IrPt3B8 (Fmm2)

This crystal was built from IrB2 (Pmmn) by replacing 75% of the Ir by Pt in an ordered pattern.

Method
Structure relaxed by r2SCAN in the program VASP. Also run on that structure: RPA@r2SCAN (VASP). Relaxed separately: the machine-learned potential PET-OMAD-S.

Computing times, on virtual CPUs of a shared Intel Xeon server
Method | k-points | One run
r2SCAN (VASP) | 7×7×7 | not given
r2SCAN (GPAW) | 7×7×7 | 2.6 min on 8 CPUs
RPA@r2SCAN (VASP) | n/a | not given
PET-OMAD-S | n/a | under 1 s on 1 CPU
One run is the wall time to compute the 12-atom cell from scratch, at fixed geometry with those k-points, plus any analysis of its bands, orbitals and charges, which differs between methods. The RPA's time for a cell covers about twenty starts of its program, on the primitive cell and several k-meshes, which count as one run.

A machine-learned potential finds that this structure, once disturbed, distorts and gains at least 65 meV per atom. The RPA's numerical error is about 5 meV per atom in a crystal with a clear gap and 15 in one without, or at times three times that, so it doesn't resolve smaller differences. The density of states is a broadened average over interpolated bands, and can be 20% or more from the value at the Fermi level itself.

Structure
The crystal is orthorhombic (Fmm2). Its primitive cell in fractional coordinates:
a, b, c = 5.099, 5.099, 5.657 Å; α, β, γ = 70.4°, 109.6°, 75.18°
B 0.2707 0.077 0.6913
B 0.7683 0.5794 0.6913
B 0.7314 0.9202 0.8111
B 0.2326 0.419 0.8136
B 0.077 0.2707 0.3087
B 0.5794 0.7683 0.3087
B 0.419 0.2326 0.1864
B 0.9202 0.7314 0.1889
Pt 0.4184 0.4184 0.5
Pt 0.9184 0.9184 0.5
Pt 0.0783 0.0783 0
Ir 0.5864 0.5864 0

Stability
At 0 K, PET-OMAD-S finds it unstable, with imaginary vibration at the zone centre (down to 95i cm⁻¹). In r2SCAN it is unstable against its elements.

Properties
Property | r2SCAN | RPA@r2SCAN | PET-OMAD-S
Formation energy (eV/atom) | 0.126 | 0.178 | 0.094
Volume per atom (Å³) | 9.90 | n/a | 9.72
Density of states within 0.4 eV of E_F (states/eV per atom) | 0.30 | n/a | n/a

It has no band gap in r2SCAN, and the states at the Fermi level are mainly Pt d and Ir d.